Orthorhombic Ga4AlN4Sb from first principles

This crystal was modelled from Ga4AlP4Sb (Imm2; itself made from GaP by substitution) by replacing P by N.

How was it computed?
The geometry is from r2SCAN (our DFT code, 500 eV cutoff) under symmetry constraints. Values from the hybrid HSE06 (our DFT code) and the machine-learned potential PET-MAD-S 1.6 follow a separate relaxation.

Computing times, on virtual CPUs of a shared AMD EPYC server
Method | k-points | One run
r2SCAN (our DFT code) | 8×8×8 | 1.7 min on 1 CPU
r2SCAN+SOC (our DFT code) | 8×8×8 | 3.3 min on 2 CPUs
r2SCAN-L (VASP) | 8×8×8 | not given
HSE06 (our DFT code) | 8×8×8 | 94 s on 8 CPUs
PET-MAD-S 1.6 | n/a | under 1 s on 1 CPU
One run is the wall time to compute the 10-atom cell from scratch, at fixed geometry with those k-points, plus any analysis of its bands, orbitals and charges, which differs between methods.

HSE06 tends to make a metal's bands too wide and its moments too large, so a GGA is often nearer to measurement. The density of states is a broadened average over interpolated bands, and can be 20% or more from the value at the Fermi level itself.

Where are the atoms?
data_Ga4AlN4Sb
_symmetry_space_group_name_H-M 'Imm2'
_symmetry_Int_Tables_number 44
_cell_length_a 3.172
_cell_length_b 17.705
_cell_length_c 4.813
_cell_angle_alpha 90
_cell_angle_beta 90
_cell_angle_gamma 90
loop_
_atom_site_label
_atom_site_fract_x
_atom_site_fract_y
_atom_site_fract_z
Al1 0 0 0.1997
N1 0 0.116 0.2347
N2 0 0.2903 0.2327
Ga1 0 0.3723 0.9651
Ga2 0 0.2013 0.975
Sb1 0 0.5 0.2353

What does the calculation predict?
Property | Method and value
Formation energy (eV/atom) | r2SCAN gives −0.359, HSE06 gives −0.283, PET-MAD-S 1.6 gives −0.411
Volume per atom (Å³) | r2SCAN gives 13.51, HSE06 gives 13.49, PET-MAD-S 1.6 gives 13.44
Bulk modulus (GPa) | PET-MAD-S 1.6 gives 141
Density of states within 0.4 eV of E_F (states/eV per atom) | r2SCAN gives 0.12, HSE06 gives 0.10

It has no band gap in r2SCAN. It has none in HSE06 either.

What is known of its stability?
At 0 K, r2SCAN finds no imaginary vibration at the zone centre.